Relaxed structures: CaCdCu4O6

Biaxial strain was applied to CaCdCu4O6 in the (001) plane. Positive strain is tensile. Indices refer to the conventional cell of the ordered crystal (Pmm2). The atoms and the rest of the lattice relaxed, so that the only stress is the imposed one.

CaCdCu4O6 (Pmm2), -0.5% biaxial strain in the (001) plane, relaxed in r2SCAN (VASP):
{"group": "Pmm2", "cell": {"a": 4.012, "b": 10.056, "c": 3.565}, "sites": [["Ca", "1d", 0.5, 0.5, 0.8524], ["Cd", "1a", 0, 0, 0.1542], ["Cu", "2g", 0, 0.3327, 0.3553], ["Cu", "2h", 0.5, 0.163, 0.6386], ["O", "1b", 0, 0.5, 0.1283], ["O", "1c", 0.5, 0, 0.898], ["O", "2g", 0, 0.1662, 0.604], ["O", "2h", 0.5, 0.3295, 0.3857]]}

CaCdCu4O6 (Pmm2), -0.5% biaxial strain in the (001) plane, relaxed in PBEsol (VASP):
{"group": "Pmm2", "cell": {"a": 3.997, "b": 9.924, "c": 3.604}, "sites": [["Ca", "1d", 0.5, 0.5, 0.8499], ["Cd", "1a", 0, 0, 0.16], ["Cu", "2g", 0, 0.3337, 0.3521], ["Cu", "2h", 0.5, 0.1624, 0.6405], ["O", "1b", 0, 0.5, 0.1148], ["O", "1c", 0.5, 0, 0.9056], ["O", "2g", 0, 0.167, 0.6043], ["O", "2h", 0.5, 0.3297, 0.388]]}

CaCdCu4O6 (Pmm2), +0.5% biaxial strain in the (001) plane, relaxed in r2SCAN (VASP):
{"group": "Pmm2", "cell": {"a": 4.052, "b": 10.157, "c": 3.517}, "sites": [["Ca", "1d", 0.5, 0.5, 0.864], ["Cd", "1a", 0, 0, 0.1419], ["Cu", "2g", 0, 0.3327, 0.3627], ["Cu", "2h", 0.5, 0.1627, 0.6309], ["O", "1b", 0, 0.5, 0.143], ["O", "1c", 0.5, 0, 0.8859], ["O", "2g", 0, 0.1651, 0.5971], ["O", "2h", 0.5, 0.3301, 0.3919]]}

CaCdCu4O6 (Pmm2), +0.5% biaxial strain in the (001) plane, relaxed in PBEsol (VASP):
{"group": "Pmm2", "cell": {"a": 4.037, "b": 10.023, "c": 3.548}, "sites": [["Ca", "1d", 0.5, 0.5, 0.8613], ["Cd", "1a", 0, 0, 0.1481], ["Cu", "2g", 0, 0.3337, 0.3593], ["Cu", "2h", 0.5, 0.1623, 0.6335], ["O", "1b", 0, 0.5, 0.1283], ["O", "1c", 0.5, 0, 0.8938], ["O", "2g", 0, 0.1658, 0.5986], ["O", "2h", 0.5, 0.3304, 0.3928]]}

CaCdCu4O6 (Pmm2), +1% biaxial strain in the (001) plane, relaxed in r2SCAN (VASP):
{"group": "Pmm2", "cell": {"a": 4.072, "b": 10.207, "c": 3.494}, "sites": [["Ca", "1d", 0.5, 0.5, 0.8696], ["Cd", "1a", 0, 0, 0.1358], ["Cu", "2g", 0, 0.3326, 0.3664], ["Cu", "2h", 0.5, 0.1626, 0.6272], ["O", "1b", 0, 0.5, 0.1506], ["O", "1c", 0.5, 0, 0.8797], ["O", "2g", 0, 0.1645, 0.5936], ["O", "2h", 0.5, 0.3303, 0.3949]]}

CaCdCu4O6 (Pmm2), +1% biaxial strain in the (001) plane, relaxed in PBEsol (VASP):
{"group": "Pmm2", "cell": {"a": 4.057, "b": 10.073, "c": 3.524}, "sites": [["Ca", "1d", 0.5, 0.5, 0.8671], ["Cd", "1a", 0, 0, 0.142], ["Cu", "2g", 0, 0.3337, 0.3631], ["Cu", "2h", 0.5, 0.1623, 0.6299], ["O", "1b", 0, 0.5, 0.1354], ["O", "1c", 0.5, 0, 0.8877], ["O", "2g", 0, 0.1653, 0.5953], ["O", "2h", 0.5, 0.3307, 0.3957]]}

CaCdCu4O6 (Pmm2), +1% biaxial strain in the (001) plane, other dimensions held, relaxed in r2SCAN (VASP):
{"group": "Pmm2", "cell": {"a": 4.072, "b": 10.207, "c": 3.54}, "sites": [["Ca", "1d", 0.5, 0.5, 0.875], ["Cd", "1a", 0, 0, 0.131], ["Cu", "2g", 0, 0.333, 0.3697], ["Cu", "2h", 0.5, 0.1621, 0.6244], ["O", "1b", 0, 0.5, 0.1533], ["O", "1c", 0.5, 0, 0.8765], ["O", "2g", 0, 0.1639, 0.5882], ["O", "2h", 0.5, 0.3308, 0.3998]]}

CaCdCu4O6 (Pmm2), +1% biaxial strain in the (001) plane, other dimensions held, relaxed in PBEsol (VASP):
{"group": "Pmm2", "cell": {"a": 4.057, "b": 10.073, "c": 3.575}, "sites": [["Ca", "1d", 0.5, 0.5, 0.8723], ["Cd", "1a", 0, 0, 0.1374], ["Cu", "2g", 0, 0.3341, 0.3661], ["Cu", "2h", 0.5, 0.1617, 0.627], ["O", "1b", 0, 0.5, 0.1386], ["O", "1c", 0.5, 0, 0.8842], ["O", "2g", 0, 0.1647, 0.5897], ["O", "2h", 0.5, 0.3311, 0.401]]}
